Crystal record: SrPtCuGa2 (P4/nmm)

The starting structure is a calculated one from the Open Quantum Materials Database.

r2SCAN: meta-GGA DFT (our DFT code), gave the structure
PBEsol: plane-wave DFT (our DFT code), relaxed for itself
PET-OMat-S: machine-learned potential, relaxed for itself
HSE06: hybrid DFT (our DFT code), at the r2SCAN geometry

Computing times, on virtual CPUs of a shared AMD EPYC server
Method | k-points | One run
r2SCAN (our DFT code) | 7×7×3 | 53 s on 1 CPU
r2SCAN (VASP) | 7×7×3 | not given
PBEsol (our DFT code) | 7×7×3 | 43 s on 1 CPU
rSCAN (GPAW) | 7×7×3 | not given
TM (VASP) | 7×7×3 | not given
HSE06 (our DFT code) | 7×7×3 | 61 s on 6 CPUs
PET-OMat-S | n/a | under 1 s on 1 CPU
One run is the wall time to compute the 10-atom cell from scratch, at fixed geometry with those k-points, plus any analysis of its bands, orbitals and charges, which differs between methods.

HSE06 tends to make a metal's bands too wide and its moments too large, so a GGA is often nearer to measurement. The density of states is a broadened average over interpolated bands, and can be 20% or more from the value at the Fermi level itself. The k-mesh alone can make changes of about 3% in the density of states, so its trend here is hardly resolved.

The crystal is tetragonal (P4/nmm). Its primitive cell in extended XYZ format, in Å:
10
Lattice="4.4143 0 0 0 4.4143 0 0 0 9.9293" pbc="T T T"
Cu 0 0 0
Cu 2.207 2.207 0
Ga 0 0 4.965
Ga 2.207 2.207 4.965
Ga 2.207 0 8.81
Ga 0 2.207 1.119
Sr 2.207 0 2.429
Sr 0 2.207 7.5
Pt 2.207 0 6.275
Pt 0 2.207 3.654

At 0 K, PBEsol finds a vibration that is very soft or unstable.

Formation energy (eV/atom): r2SCAN gives −0.653, PBEsol gives −0.595, PET-OMat-S gives −0.591
Density of states within 0.4 eV of E_F (states/eV per atom): r2SCAN gives 0.43, PBEsol gives 0.47, HSE06 gives 0.37